Relaxed structures: RbLiO

In RbLiO, one Li atom in 8 was replaced by Ni, Hg or Pb. All runs used one cell of 24 atoms, in which the atoms and the lattice relaxed.

RbLiO (P63/mmc), relaxed in LDA (VASP):
{"group": "P6_3/mmc", "cell": {"a": 3.411, "c": 8.526}, "sites": [["Li", "2d", "1/3", "2/3", 0.75], ["O", "2c", "1/3", "2/3", 0.25], ["Rb", "2a", 0, 0, 0]]}

RbLiO (P63/mmc), relaxed in PBEsol (CP2K):
{"group": "P6_3/mmc", "cell": {"a": 3.513, "c": 8.703}, "sites": [["Li", "2d", "1/3", "2/3", 0.75], ["O", "2c", "1/3", "2/3", 0.25], ["Rb", "2a", 0, 0, 0]]}

Ni substituting for Li in RbLiO (P63/mmc), 1 in 8, spin-polarized, relaxed in LDA (VASP):
{"group": "P-6m2", "cell": {"a": 6.796, "c": 8.65}, "sites": [["Li", "1e", "2/3", "1/3", 0], ["Li", "3j", 0.1659, 0.3317, 0], ["Li", "3k", 0.5032, 0.0064, 0.5], ["Ni", "1b", 0, 0, 0.5], ["O", "1a", 0, 0, 0], ["O", "1f", "2/3", "1/3", 0.5], ["O", "3j", 0.0019, 0.5009, 0], ["O", "3k", 0.1675, 0.3351, 0.5], ["Rb", "2h", "1/3", "2/3", 0.2457], ["Rb", "6n", 0.3348, 0.1674, 0.2466]]}

Ni substituting for Li in RbLiO (P63/mmc), 1 in 8, spin-polarized, relaxed in PBEsol (CP2K):
{"group": "P-6m2", "cell": {"a": 6.992, "c": 8.844}, "sites": [["Li", "1e", "2/3", "1/3", 0], ["Li", "3j", 0.1654, 0.3308, 0], ["Li", "3k", 0.5036, 0.0073, 0.5], ["Ni", "1b", 0, 0, 0.5], ["O", "1a", 0, 0, 0], ["O", "1f", "2/3", "1/3", 0.5], ["O", "3j", 0.0021, 0.5011, 0], ["O", "3k", 0.1661, 0.3322, 0.5], ["Rb", "2h", "1/3", "2/3", 0.2446], ["Rb", "6n", 0.334, 0.167, 0.2469]]}

Hg substituting for Li in RbLiO (P63/mmc), 1 in 8, relaxed in LDA (VASP):
{"group": "P-6m2", "cell": {"a": 7.008, "c": 8.792}, "sites": [["Hg", "1b", 0, 0, 0.5], ["Li", "1e", "2/3", "1/3", 0], ["Li", "3j", 0.1756, 0.3511, 0], ["Li", "3k", 0.5062, 0.0125, 0.5], ["O", "1a", 0, 0, 0], ["O", "1f", "2/3", "1/3", 0.5], ["O", "3j", 0.5011, 0.0021, 0], ["O", "3k", 0.1901, 0.3802, 0.5], ["Rb", "2h", "1/3", "2/3", 0.2637], ["Rb", "6n", 0.3418, 0.1709, 0.2325]]}

Hg substituting for Li in RbLiO (P63/mmc), 1 in 8, relaxed in PBEsol (CP2K):
{"group": "P-6m2", "cell": {"a": 7.234, "c": 9.012}, "sites": [["Hg", "1b", 0, 0, 0.5], ["Li", "1e", "2/3", "1/3", 0], ["Li", "3j", 0.1816, 0.3633, 0], ["Li", "3k", 0.5089, 0.0178, 0.5], ["O", "1a", 0, 0, 0], ["O", "1f", "2/3", "1/3", 0.5], ["O", "3j", 0.5012, 0.0024, 0], ["O", "3k", 0.1886, 0.3773, 0.5], ["Rb", "2h", "1/3", "2/3", 0.2722], ["Rb", "6n", 0.338, 0.169, 0.2297]]}

Pb substituting for Li in RbLiO (P63/mmc), 1 in 8, spin-polarized, relaxed in LDA (VASP):
{"group": "P-6m2", "cell": {"a": 7.034, "c": 9.074}, "sites": [["Li", "1e", "2/3", "1/3", 0], ["Li", "3j", 0.1857, 0.3713, 0], ["Li", "3k", 0.5098, 0.0196, 0.5], ["O", "1a", 0, 0, 0], ["O", "1f", "2/3", "1/3", 0.5], ["O", "3j", 0.5013, 0.0025, 0], ["O", "3k", 0.1899, 0.3798, 0.5], ["Pb", "1b", 0, 0, 0.5], ["Rb", "2h", "1/3", "2/3", 0.2831], ["Rb", "6n", 0.3414, 0.1707, 0.2193]]}

Pb substituting for Li in RbLiO (P63/mmc), 1 in 8, spin-polarized, relaxed in PBEsol (CP2K):
{"group": "P-6m2", "cell": {"a": 7.266, "c": 9.413}, "sites": [["Li", "1e", "2/3", "1/3", 0], ["Li", "3j", 0.1931, 0.3862, 0], ["Li", "3k", 0.513, 0.0259, 0.5], ["O", "1a", 0, 0, 0], ["O", "1f", "2/3", "1/3", 0.5], ["O", "3j", 0.5013, 0.0027, 0], ["O", "3k", 0.1894, 0.3789, 0.5], ["Pb", "1b", 0, 0, 0.5], ["Rb", "2h", "1/3", "2/3", 0.2933], ["Rb", "6n", 0.336, 0.168, 0.2138]]}
